Relaxed structures: HgPbS2

In HgPbS2, every S atom was replaced by Se or Te. Each began in the structure of HgPbS2, and the atoms and the lattice relaxed within its symmetry.

HgPbS2 (P-4m2), relaxed in HSE06 (our DFT code):
{"group": "P-4m2", "cell": {"a": 4.401, "c": 6.324}, "sites": [["Hg", "1c", 0.5, 0.5, 0.5], ["Pb", "1a", 0, 0, 0], ["S", "2g", 0, 0.5, 0.716]]}

HgPbS2 (P-4m2), relaxed in vdW-DF-cx (VASP):
{"group": "P-4m2", "cell": {"a": 4.387, "c": 6.288}, "sites": [["Hg", "1c", 0.5, 0.5, 0.5], ["Pb", "1a", 0, 0, 0], ["S", "2g", 0, 0.5, 0.7164]]}

HgPbS2 (P-4m2), relaxed in r2SCAN+rVV10 (VASP):
{"group": "P-4m2", "cell": {"a": 4.374, "c": 6.324}, "sites": [["Hg", "1c", 0.5, 0.5, 0.5], ["Pb", "1a", 0, 0, 0], ["S", "2g", 0, 0.5, 0.7162]]}

HgPbS2 (P-4m2), relaxed in PBE0 (VASP):
{"group": "P-4m2", "cell": {"a": 4.398, "c": 6.336}, "sites": [["Hg", "1c", 0.5, 0.5, 0.5], ["Pb", "1a", 0, 0, 0], ["S", "2g", 0, 0.5, 0.7165]]}

HgPbS2 (P-4m2), relaxed in LDA (SIESTA):
{"group": "P-4m2", "cell": {"a": 4.322, "c": 6.138}, "sites": [["Hg", "1c", 0.5, 0.5, 0.5], ["Pb", "1a", 0, 0, 0], ["S", "2g", 0, 0.5, 0.7124]]}

HgPbSe2 (P-4m2), unstable to distortion according to a learned potential, relaxed in HSE06 (our DFT code):
{"group": "P-4m2", "cell": {"a": 4.57, "c": 6.626}, "sites": [["Hg", "1c", 0.5, 0.5, 0.5], ["Pb", "1a", 0, 0, 0], ["Se", "2g", 0, 0.5, 0.7176]]}

HgPbSe2 (P-4m2), unstable to distortion according to a learned potential, relaxed in vdW-DF-cx (VASP):
{"group": "P-4m2", "cell": {"a": 4.552, "c": 6.599}, "sites": [["Hg", "1c", 0.5, 0.5, 0.5], ["Pb", "1a", 0, 0, 0], ["Se", "2g", 0, 0.5, 0.7186]]}

HgPbSe2 (P-4m2), unstable to distortion according to a learned potential, relaxed in r2SCAN+rVV10 (VASP):
{"group": "P-4m2", "cell": {"a": 4.532, "c": 6.639}, "sites": [["Hg", "1c", 0.5, 0.5, 0.5], ["Pb", "1a", 0, 0, 0], ["Se", "2g", 0, 0.5, 0.7182]]}

HgPbSe2 (P-4m2), unstable to distortion according to a learned potential, relaxed in PBE0 (VASP):
{"group": "P-4m2", "cell": {"a": 4.562, "c": 6.641}, "sites": [["Hg", "1c", 0.5, 0.5, 0.5], ["Pb", "1a", 0, 0, 0], ["Se", "2g", 0, 0.5, 0.7182]]}

HgPbTe2 (P-4m2), unstable to distortion according to a learned potential, relaxed in HSE06 (our DFT code):
{"group": "P-4m2", "cell": {"a": 4.817, "c": 7.166}, "sites": [["Hg", "1c", 0.5, 0.5, 0.5], ["Pb", "1a", 0, 0, 0], ["Te", "2g", 0, 0.5, 0.7176]]}

HgPbTe2 (P-4m2), unstable to distortion according to a learned potential, relaxed in vdW-DF-cx (VASP):
{"group": "P-4m2", "cell": {"a": 4.761, "c": 7.2}, "sites": [["Hg", "1c", 0.5, 0.5, 0.5], ["Pb", "1a", 0, 0, 0], ["Te", "2g", 0, 0.5, 0.7186]]}

HgPbTe2 (P-4m2), unstable to distortion according to a learned potential, relaxed in r2SCAN+rVV10 (VASP):
{"group": "P-4m2", "cell": {"a": 4.758, "c": 7.227}, "sites": [["Hg", "1c", 0.5, 0.5, 0.5], ["Pb", "1a", 0, 0, 0], ["Te", "2g", 0, 0.5, 0.7183]]}

HgPbTe2 (P-4m2), unstable to distortion according to a learned potential, relaxed in PBE0 (VASP):
{"group": "P-4m2", "cell": {"a": 4.805, "c": 7.183}, "sites": [["Hg", "1c", 0.5, 0.5, 0.5], ["Pb", "1a", 0, 0, 0], ["Te", "2g", 0, 0.5, 0.7179]]}

HgPbTe2 (P-4m2), unstable to distortion according to a learned potential, relaxed in LDA (SIESTA):
{"group": "P-4m2", "cell": {"a": 4.692, "c": 6.971}, "sites": [["Hg", "1c", 0.5, 0.5, 0.5], ["Pb", "1a", 0, 0, 0], ["Te", "2g", 0, 0.5, 0.7147]]}

HgPbSe2 (P-4m2), held on the lattice of HgPbS2, relaxed in HSE06 (our DFT code):
{"group": "P-4m2", "cell": {"a": 4.402, "c": 6.323}, "sites": [["Hg", "1c", 0.5, 0.5, 0.5], ["Pb", "1a", 0, 0, 0], ["Se", "2g", 0, 0.5, 0.7168]]}

HgPbSe2 (P-4m2), held on the lattice of HgPbS2, relaxed in PBEsol (Quantum ESPRESSO):
{"group": "P-4m2", "cell": {"a": 4.363, "c": 6.263}, "sites": [["Hg", "1c", 0.5, 0.5, 0.5], ["Pb", "1a", 0, 0, 0], ["Se", "2g", 0, 0.5, 0.7172]]}

HgPbSe2 (P-4m2), held on the lattice of HgPbS2, relaxed in r2SCAN (our DFT code):
{"group": "P-4m2", "cell": {"a": 4.4, "c": 6.322}, "sites": [["Hg", "1c", 0.5, 0.5, 0.5], ["Pb", "1a", 0, 0, 0], ["Se", "2g", 0, 0.5, 0.7168]]}

HgPbSe2 (P-4m2), held on the lattice of HgPbS2, relaxed in vdW-DF-cx (VASP):
{"group": "P-4m2", "cell": {"a": 4.387, "c": 6.287}, "sites": [["Hg", "1c", 0.5, 0.5, 0.5], ["Pb", "1a", 0, 0, 0], ["Se", "2g", 0, 0.5, 0.7174]]}

HgPbSe2 (P-4m2), held on the lattice of HgPbS2, relaxed in r2SCAN+rVV10 (VASP):
{"group": "P-4m2", "cell": {"a": 4.374, "c": 6.323}, "sites": [["Hg", "1c", 0.5, 0.5, 0.5], ["Pb", "1a", 0, 0, 0], ["Se", "2g", 0, 0.5, 0.7174]]}

HgPbSe2 (P-4m2), held on the lattice of HgPbS2, relaxed in PBE0 (VASP):
{"group": "P-4m2", "cell": {"a": 4.396, "c": 6.342}, "sites": [["Hg", "1c", 0.5, 0.5, 0.5], ["Pb", "1a", 0, 0, 0], ["Se", "2g", 0, 0.5, 0.7175]]}

HgPbSe2 (P-4m2), held on the lattice of HgPbS2, relaxed in LDA (SIESTA):
{"group": "P-4m2", "cell": {"a": 4.322, "c": 6.138}, "sites": [["Hg", "1c", 0.5, 0.5, 0.5], ["Pb", "1a", 0, 0, 0], ["Se", "2g", 0, 0.5, 0.7152]]}
